Relaxed structures: Cd5ZnSe3Te3

One point defect at a time was put into Cd5ZnSe3Te3: Se vacancy (site 2 of 3); Te vacancy (site 1 of 3); Se-on-Te antisite (site 1 of 3). The perfect cell has 36 atoms. Its lattice was held, and the atoms relaxed.

Cd5ZnSe3Te3 (P3m1), relaxed in HSE06:
{"group": "P3m1", "cell": {"a": 4.439, "c": 21.845}, "sites": [["Cd", "1a", 0, 0, 0.1757], ["Cd", "1a", 0, 0, 0.836], ["Cd", "1b", "1/3", "2/3", 0.3353], ["Cd", "1b", "1/3", "2/3", 0.6557], ["Cd", "1b", "1/3", "2/3", 0.9954], ["Se", "1a", 0, 0, 0.2972], ["Se", "1a", 0, 0, 0.6179], ["Se", "1a", 0, 0, 0.9576], ["Te", "1b", "1/3", "2/3", 0.1254], ["Te", "1b", "1/3", "2/3", 0.4656], ["Te", "1b", "1/3", "2/3", 0.7857], ["Zn", "1a", 0, 0, 0.5045]]}

Cd5ZnSe3Te3 (P3m1), relaxed in r2SCAN+D3(BJ):
{"group": "P3m1", "cell": {"a": 4.401, "c": 21.714}, "sites": [["Cd", "1a", 0, 0, 0.1763], ["Cd", "1a", 0, 0, 0.8362], ["Cd", "1c", "2/3", "1/3", 0.3358], ["Cd", "1c", "2/3", "1/3", 0.6553], ["Cd", "1c", "2/3", "1/3", 0.9954], ["Se", "1a", 0, 0, 0.2976], ["Se", "1a", 0, 0, 0.6173], ["Se", "1a", 0, 0, 0.9575], ["Te", "1c", "2/3", "1/3", 0.1252], ["Te", "1c", "2/3", "1/3", 0.466], ["Te", "1c", "2/3", "1/3", 0.785], ["Zn", "1a", 0, 0, 0.5044]]}

A neutral Se vacancy (site 2 of 3) in Cd5ZnSe3Te3 (P3m1), 36-atom cell, relaxed in HSE06:
{"group": "P31m", "cell": {"a": 7.689, "c": 21.845}, "sites": [["Cd", "1a", 0, 0, 0.1629], ["Cd", "1a", 0, 0, 0.8259], ["Cd", "2b", "1/3", "2/3", 0.1727], ["Cd", "2b", "1/3", "2/3", 0.821], ["Cd", "3c", 0, 0.6619, 0.0065], ["Cd", "3c", 0, 0.6718, 0.6597], ["Cd", "3c", 0, 0.7014, 0.3538], ["Se", "1a", 0, 0, 0.042], ["Se", "1a", 0, 0, 0.7028], ["Se", "2b", "1/3", "2/3", 0.0487], ["Se", "2b", "1/3", "2/3", 0.3801], ["Se", "2b", "1/3", "2/3", 0.6982], ["Te", "3c", 0, 0.6633, 0.8749], ["Te", "3c", 0, 0.6758, 0.2216], ["Te", "3c", 0, 0.6769, 0.5275], ["Zn", "1a", 0, 0, 0.4688], ["Zn", "2b", "1/3", "2/3", 0.4928]]}

A neutral Se vacancy (site 2 of 3) in Cd5ZnSe3Te3 (P3m1), 36-atom cell, relaxed in PBEsol:
{"group": "P31m", "cell": {"a": 7.6, "c": 21.627}, "sites": [["Cd", "1a", 0, 0, 0.1622], ["Cd", "1a", 0, 0, 0.8268], ["Cd", "2b", "1/3", "2/3", 0.1755], ["Cd", "2b", "1/3", "2/3", 0.8196], ["Cd", "3c", 0, 0.66, 0.0071], ["Cd", "3c", 0, 0.6738, 0.658], ["Cd", "3c", 0, 0.712, 0.3567], ["Se", "1a", 0, 0, 0.0413], ["Se", "1a", 0, 0, 0.7033], ["Se", "2b", "1/3", "2/3", 0.0508], ["Se", "2b", "1/3", "2/3", 0.3792], ["Se", "2b", "1/3", "2/3", 0.6965], ["Te", "3c", 0, 0.6616, 0.8751], ["Te", "3c", 0, 0.6788, 0.224], ["Te", "3c", 0, 0.6796, 0.5254], ["Zn", "1a", 0, 0, 0.4629], ["Zn", "2b", "1/3", "2/3", 0.4916]]}

A neutral Se vacancy (site 2 of 3) in Cd5ZnSe3Te3 (P3m1), 36-atom cell, relaxed in r2SCAN:
{"group": "P31m", "cell": {"a": 7.671, "c": 21.824}, "sites": [["Cd", "1a", 0, 0, 0.1625], ["Cd", "1a", 0, 0, 0.8262], ["Cd", "2b", "1/3", "2/3", 0.1744], ["Cd", "2b", "1/3", "2/3", 0.82], ["Cd", "3c", 0, 0.2917, 0.3559], ["Cd", "3c", 0, 0.3271, 0.6585], ["Cd", "3c", 0, 0.3392, 0.0069], ["Se", "1a", 0, 0, 0.0417], ["Se", "1a", 0, 0, 0.7029], ["Se", "2b", "1/3", "2/3", 0.0501], ["Se", "2b", "1/3", "2/3", 0.3798], ["Se", "2b", "1/3", "2/3", 0.6971], ["Te", "3c", 0, 0.322, 0.5261], ["Te", "3c", 0, 0.3226, 0.2232], ["Te", "3c", 0, 0.3376, 0.875], ["Zn", "1a", 0, 0, 0.465], ["Zn", "2b", "1/3", "2/3", 0.4918]]}

A neutral Se vacancy (site 2 of 3) in Cd5ZnSe3Te3 (P3m1), 36-atom cell, relaxed in r2SCAN+D3(BJ):
{"group": "P31m", "cell": {"a": 7.623, "c": 21.714}, "sites": [["Cd", "1a", 0, 0, 0.1732], ["Cd", "1a", 0, 0, 0.8381], ["Cd", "2b", "1/3", "2/3", 0.1807], ["Cd", "2b", "1/3", "2/3", 0.8246], ["Cd", "3c", 0, 0.2859, 0.6432], ["Cd", "3c", 0, 0.3263, 0.342], ["Cd", "3c", 0, 0.3403, 0.9929], ["Se", "1a", 0, 0, 0.2968], ["Se", "1a", 0, 0, 0.9588], ["Se", "2b", "1/3", "2/3", 0.3036], ["Se", "2b", "1/3", "2/3", 0.6211], ["Se", "2b", "1/3", "2/3", 0.9491], ["Te", "3c", 0, 0.321, 0.4744], ["Te", "3c", 0, 0.3212, 0.7759], ["Te", "3c", 0, 0.3385, 0.1248], ["Zn", "1a", 0, 0, 0.536], ["Zn", "2b", "1/3", "2/3", 0.509]]}

A neutral Te vacancy (site 1 of 3) in Cd5ZnSe3Te3 (P3m1), 36-atom cell, relaxed in HSE06:
{"group": "P31m", "cell": {"a": 7.689, "c": 21.845}, "sites": [["Cd", "1a", 0, 0, 0.0001], ["Cd", "1a", 0, 0, 0.369], ["Cd", "1a", 0, 0, 0.6658], ["Cd", "2b", "1/3", "2/3", 0.0122], ["Cd", "2b", "1/3", "2/3", 0.3315], ["Cd", "2b", "1/3", "2/3", 0.6644], ["Cd", "3c", 0, 0.2479, 0.1687], ["Cd", "3c", 0, 0.3394, 0.8259], ["Se", "3c", 0, 0.3247, 0.0461], ["Se", "3c", 0, 0.3343, 0.7027], ["Se", "3c", 0, 0.3398, 0.3783], ["Te", "1a", 0, 0, 0.5317], ["Te", "1a", 0, 0, 0.8708], ["Te", "2b", "1/3", "2/3", 0.2041], ["Te", "2b", "1/3", "2/3", 0.533], ["Te", "2b", "1/3", "2/3", 0.8788], ["Zn", "3c", 0, 0.3379, 0.4929]]}

A neutral Te vacancy (site 1 of 3) in Cd5ZnSe3Te3 (P3m1), 36-atom cell, relaxed in PBEsol:
{"group": "P31m", "cell": {"a": 7.6, "c": 21.627}, "sites": [["Cd", "1a", 0, 0, 0.3679], ["Cd", "1a", 0, 0, 0.6654], ["Cd", "1a", 0, 0, 0.9995], ["Cd", "2b", "1/3", "2/3", 0.0136], ["Cd", "2b", "1/3", "2/3", 0.3304], ["Cd", "2b", "1/3", "2/3", 0.6636], ["Cd", "3c", 0, 0.2417, 0.1701], ["Cd", "3c", 0, 0.3409, 0.8259], ["Se", "3c", 0, 0.3233, 0.0474], ["Se", "3c", 0, 0.3348, 0.7028], ["Se", "3c", 0, 0.3412, 0.3779], ["Te", "1a", 0, 0, 0.5313], ["Te", "1a", 0, 0, 0.8705], ["Te", "2b", "1/3", "2/3", 0.2027], ["Te", "2b", "1/3", "2/3", 0.5323], ["Te", "2b", "1/3", "2/3", 0.8803], ["Zn", "3c", 0, 0.3371, 0.4924]]}

A neutral Te vacancy (site 1 of 3) in Cd5ZnSe3Te3 (P3m1), 36-atom cell, relaxed in r2SCAN:
{"group": "P31m", "cell": {"a": 7.671, "c": 21.824}, "sites": [["Cd", "1a", 0, 0, 0.3683], ["Cd", "1a", 0, 0, 0.6655], ["Cd", "1a", 0, 0, 0.9996], ["Cd", "2b", "1/3", "2/3", 0.0134], ["Cd", "2b", "1/3", "2/3", 0.3311], ["Cd", "2b", "1/3", "2/3", 0.6637], ["Cd", "3c", 0, 0.6593, 0.8257], ["Cd", "3c", 0, 0.7573, 0.1696], ["Se", "3c", 0, 0.6597, 0.3783], ["Se", "3c", 0, 0.6653, 0.7025], ["Se", "3c", 0, 0.6764, 0.047], ["Te", "1a", 0, 0, 0.5312], ["Te", "1a", 0, 0, 0.8704], ["Te", "2b", "1/3", "2/3", 0.2036], ["Te", "2b", "1/3", "2/3", 0.5322], ["Te", "2b", "1/3", "2/3", 0.8798], ["Zn", "3c", 0, 0.6626, 0.4925]]}

A neutral Te vacancy (site 1 of 3) in Cd5ZnSe3Te3 (P3m1), 36-atom cell, relaxed in r2SCAN+D3(BJ):
{"group": "P31m", "cell": {"a": 7.623, "c": 21.714}, "sites": [["Cd", "1a", 0, 0, 0.0009], ["Cd", "1a", 0, 0, 0.3346], ["Cd", "1a", 0, 0, 0.6353], ["Cd", "2b", "1/3", "2/3", 0.3368], ["Cd", "2b", "1/3", "2/3", 0.6693], ["Cd", "2b", "1/3", "2/3", 0.9855], ["Cd", "3c", 0, 0.658, 0.1742], ["Cd", "3c", 0, 0.7591, 0.8293], ["Se", "3c", 0, 0.6598, 0.6223], ["Se", "3c", 0, 0.665, 0.2975], ["Se", "3c", 0, 0.6773, 0.9521], ["Te", "1a", 0, 0, 0.1299], ["Te", "1a", 0, 0, 0.4686], ["Te", "2b", "1/3", "2/3", 0.1192], ["Te", "2b", "1/3", "2/3", 0.4683], ["Te", "2b", "1/3", "2/3", 0.7968], ["Zn", "3c", 0, 0.6636, 0.5079]]}

A neutral Se-on-Te antisite (site 1 of 3) in Cd5ZnSe3Te3 (P3m1), 36-atom cell, relaxed in HSE06:
{"group": "P31m", "cell": {"a": 7.689, "c": 21.845}, "sites": [["Cd", "1a", 0, 0, 0.0038], ["Cd", "1a", 0, 0, 0.338], ["Cd", "1a", 0, 0, 0.6649], ["Cd", "2b", "1/3", "2/3", 0.0076], ["Cd", "2b", "1/3", "2/3", 0.3432], ["Cd", "2b", "1/3", "2/3", 0.6636], ["Cd", "3c", 0, 0.3181, 0.1671], ["Cd", "3c", 0, 0.3355, 0.8249], ["Se", "1a", 0, 0, 0.2142], ["Se", "3c", 0, 0.3304, 0.0449], ["Se", "3c", 0, 0.3306, 0.3799], ["Se", "3c", 0, 0.3342, 0.7029], ["Te", "1a", 0, 0, 0.5342], ["Te", "1a", 0, 0, 0.874], ["Te", "2b", "1/3", "2/3", 0.2134], ["Te", "2b", "1/3", "2/3", 0.5328], ["Te", "2b", "1/3", "2/3", 0.8767], ["Zn", "3c", 0, 0.3316, 0.4937]]}

A neutral Se-on-Te antisite (site 1 of 3) in Cd5ZnSe3Te3 (P3m1), 36-atom cell, relaxed in PBEsol:
{"group": "P31m", "cell": {"a": 7.6, "c": 21.627}, "sites": [["Cd", "1a", 0, 0, 0.0034], ["Cd", "1a", 0, 0, 0.3382], ["Cd", "1a", 0, 0, 0.6648], ["Cd", "2b", "1/3", "2/3", 0.0077], ["Cd", "2b", "1/3", "2/3", 0.3434], ["Cd", "2b", "1/3", "2/3", 0.6632], ["Cd", "3c", 0, 0.3178, 0.1671], ["Cd", "3c", 0, 0.336, 0.8245], ["Se", "1a", 0, 0, 0.2146], ["Se", "3c", 0, 0.3301, 0.045], ["Se", "3c", 0, 0.3306, 0.3803], ["Se", "3c", 0, 0.3344, 0.7027], ["Te", "1a", 0, 0, 0.5341], ["Te", "1a", 0, 0, 0.8738], ["Te", "2b", "1/3", "2/3", 0.2136], ["Te", "2b", "1/3", "2/3", 0.5325], ["Te", "2b", "1/3", "2/3", 0.877], ["Zn", "3c", 0, 0.3315, 0.494]]}

A neutral Se-on-Te antisite (site 1 of 3) in Cd5ZnSe3Te3 (P3m1), 36-atom cell, relaxed in r2SCAN:
{"group": "P31m", "cell": {"a": 7.671, "c": 21.824}, "sites": [["Cd", "1a", 0, 0, 0.0035], ["Cd", "1a", 0, 0, 0.3383], ["Cd", "1a", 0, 0, 0.6646], ["Cd", "2b", "1/3", "2/3", 0.0078], ["Cd", "2b", "1/3", "2/3", 0.3436], ["Cd", "2b", "1/3", "2/3", 0.6631], ["Cd", "3c", 0, 0.6641, 0.8245], ["Cd", "3c", 0, 0.6823, 0.1672], ["Se", "1a", 0, 0, 0.2147], ["Se", "3c", 0, 0.6657, 0.7026], ["Se", "3c", 0, 0.6696, 0.3804], ["Se", "3c", 0, 0.6699, 0.0451], ["Te", "1a", 0, 0, 0.5338], ["Te", "1a", 0, 0, 0.8738], ["Te", "2b", "1/3", "2/3", 0.2138], ["Te", "2b", "1/3", "2/3", 0.5323], ["Te", "2b", "1/3", "2/3", 0.8769], ["Zn", "3c", 0, 0.6685, 0.4937]]}

A neutral Se-on-Te antisite (site 1 of 3) in Cd5ZnSe3Te3 (P3m1), 36-atom cell, relaxed in r2SCAN+D3(BJ):
{"group": "P31m", "cell": {"a": 7.623, "c": 21.714}, "sites": [["Cd", "1a", 0, 0, 0.3354], ["Cd", "1a", 0, 0, 0.6617], ["Cd", "1a", 0, 0, 0.9968], ["Cd", "2b", "1/3", "2/3", 0.3371], ["Cd", "2b", "1/3", "2/3", 0.6564], ["Cd", "2b", "1/3", "2/3", 0.9921], ["Cd", "3c", 0, 0.6636, 0.1757], ["Cd", "3c", 0, 0.6825, 0.8329], ["Se", "1a", 0, 0, 0.785], ["Se", "3c", 0, 0.6655, 0.2975], ["Se", "3c", 0, 0.6696, 0.6195], ["Se", "3c", 0, 0.6701, 0.9549], ["Te", "1a", 0, 0, 0.1263], ["Te", "1a", 0, 0, 0.4661], ["Te", "2b", "1/3", "2/3", 0.1228], ["Te", "2b", "1/3", "2/3", 0.4677], ["Te", "2b", "1/3", "2/3", 0.7861], ["Zn", "3c", 0, 0.6685, 0.5062]]}
